Trigonal Ga2B2N3P from first principles

The starting structure is that of BN (P6_3/mmc), with 1/4 of the N replaced by P and 1/2 of the B replaced by Ga in one ordered arrangement.

PBE+D3(BJ): plane-wave DFT (Quantum ESPRESSO), gave the structure

Computing times, on virtual CPUs of a shared server
Method | k-points | One run
PBE+D3(BJ) (Quantum ESPRESSO) | 17×17×3 | 3.1 min on 8 CPUs
r2SCAN+rVV10 (VASP) | 17×17×3 | not given
One run is the wall time to compute the 8-atom cell from scratch, at fixed geometry with those k-points, plus any analysis of its bands, orbitals and charges, which differs between methods.

A machine-learned potential finds that this structure, once disturbed, distorts and gains at least 317 meV per atom. The density of states is a broadened average over interpolated bands, and can be 20% or more from the value at the Fermi level itself. The formation energy's elemental references include orthorhombic P.

The crystal is trigonal (P3m1). Its primitive cell in JSON:
{"lattice_angstrom": [[2.6314, 0.0, 0.0], [-1.3157, 2.2788, 0.0], [0.0, 0.0, 15.3916]], "species": ["B", "B", "N", "N", "N", "P", "Ga", "Ga"], "fractional": [[0.3333, 0.6667, 0.4121], [0.3333, 0.6667, 0.6234], [0.6667, 0.3333, 0.411], [0.0, 0.0, 0.6216], [0.6667, 0.3333, 0.8123], [0.0, 0.0, 0.036], [0.3333, 0.6667, 0.2001], [0.3333, 0.6667, 0.8835]]}

Property | PBE+D3(BJ)
Formation energy (eV/atom) | −0.129
Volume per atom (Å³) | 11.54
Density of states at E_F (states/eV per atom) | 0.23

It has no band gap in PBE+D3(BJ), and the states at the Fermi level are mainly N p and Ga p.